Relaxed structures: ScTe

The amount of Zr in ScTe was varied, by putting it in place of one Sc atom in cells of 32 and 8 atoms. In each cell the atoms and the lattice relaxed.

Zr substituting for Sc in ScTe (P63/mmc), 6.25% Zr, relaxed in r2SCAN (VASP):
{"group": "P3m1", "cell": {"a": 8.274, "c": 13.744}, "sites": [["Sc", "1a", 0, 0, 0.6215], ["Sc", "1c", "2/3", "1/3", 0.1215], ["Sc", "1c", "2/3", "1/3", 0.3786], ["Sc", "3d", 0.0057, 0.5028, 0.8801], ["Sc", "3d", 0.1617, 0.3233, 0.1167], ["Sc", "3d", 0.1695, 0.3389, 0.38], ["Sc", "3d", 0.5022, 0.0044, 0.6202], ["Te", "1a", 0, 0, 0.2517], ["Te", "1b", "1/3", "2/3", 0.0038], ["Te", "1b", "1/3", "2/3", 0.5036], ["Te", "1c", "2/3", "1/3", 0.752], ["Te", "3d", 0.0018, 0.5009, 0.2488], ["Te", "3d", 0.1663, 0.3326, 0.7499], ["Te", "3d", 0.3323, 0.1662, 0.4989], ["Te", "3d", 0.3399, 0.17, 0.9994], ["Zr", "1a", 0, 0, 0.8852]]}

Zr substituting for Sc in ScTe (P63/mmc), 6.25% Zr, relaxed in PBEsol (Quantum ESPRESSO):
{"group": "P3m1", "cell": {"a": 8.13, "c": 13.587}, "sites": [["Sc", "1a", 0, 0, 0.6194], ["Sc", "1c", "2/3", "1/3", 0.1206], ["Sc", "1c", "2/3", "1/3", 0.3795], ["Sc", "3d", 0.0063, 0.5032, 0.8809], ["Sc", "3d", 0.162, 0.324, 0.1166], ["Sc", "3d", 0.1696, 0.3393, 0.381], ["Sc", "3d", 0.5028, 0.0056, 0.6193], ["Te", "1a", 0, 0, 0.2522], ["Te", "1b", "1/3", "2/3", 0.0043], ["Te", "1b", "1/3", "2/3", 0.5043], ["Te", "1c", "2/3", "1/3", 0.7527], ["Te", "3d", 0.0019, 0.501, 0.2487], ["Te", "3d", 0.1663, 0.3325, 0.7495], ["Te", "3d", 0.3324, 0.1662, 0.4985], ["Te", "3d", 0.3402, 0.1701, 0.9995], ["Zr", "1a", 0, 0, 0.8853]]}

Zr substituting for Sc in ScTe (P63/mmc), 6.25% Zr, relaxed in LDA (CP2K):
{"group": "P3m1", "cell": {"a": 8.082, "c": 13.448}, "sites": [["Sc", "1a", 0, 0, 0.6194], ["Sc", "1c", "2/3", "1/3", 0.1206], ["Sc", "1c", "2/3", "1/3", 0.3799], ["Sc", "3d", 0.0056, 0.5028, 0.881], ["Sc", "3d", 0.1622, 0.3245, 0.1168], ["Sc", "3d", 0.1694, 0.3387, 0.3811], ["Sc", "3d", 0.5025, 0.005, 0.6189], ["Te", "1a", 0, 0, 0.252], ["Te", "1b", "1/3", "2/3", 0.0039], ["Te", "1b", "1/3", "2/3", 0.5037], ["Te", "1c", "2/3", "1/3", 0.7522], ["Te", "3d", 0.0017, 0.5008, 0.2489], ["Te", "3d", 0.1666, 0.3332, 0.7493], ["Te", "3d", 0.3324, 0.1662, 0.4987], ["Te", "3d", 0.3398, 0.1699, 0.9997], ["Zr", "1a", 0, 0, 0.8849]]}

Zr substituting for Sc in ScTe (P63/mmc), 25% Zr, relaxed in r2SCAN (VASP):
8
Lattice="4.1469 0 0 -2.0735 3.5913 0 0 0 13.6489" pbc="T T T"
Te 0 0 0.029
Sc 2.073 1.197 1.561
Te 0 2.394 3.394
Sc 2.073 1.197 5.168
Te 0 0 6.825
Sc 0 2.394 8.495
Te 2.073 1.197 10.245
Zr 0 2.394 12.055

Zr substituting for Sc in ScTe (P63/mmc), 25% Zr, relaxed in PBEsol (Quantum ESPRESSO):
8
Lattice="4.0769 0 0 -2.0384 3.5307 0 0 0 13.5017" pbc="T T T"
Te 0 0 0.038
Sc 2.038 1.177 1.553
Te 0 2.354 3.361
Sc 2.038 1.177 5.129
Te 0 0 6.747
Sc 0 2.354 8.372
Te 2.038 1.177 10.125
Zr 0 2.354 11.932

Zr substituting for Sc in ScTe (P63/mmc), 25% Zr, relaxed in LDA (GPAW):
8
Lattice="4.0278 0 0 -2.0139 3.4882 0 0 0 13.4005" pbc="T T T"
Te 0 0 0.043
Sc 2.014 1.163 1.556
Te 0 2.325 3.338
Sc 2.014 1.163 5.086
Te 0 0 6.694
Sc 0 2.325 8.308
Te 2.014 1.163 10.043
Zr 0 2.325 11.835
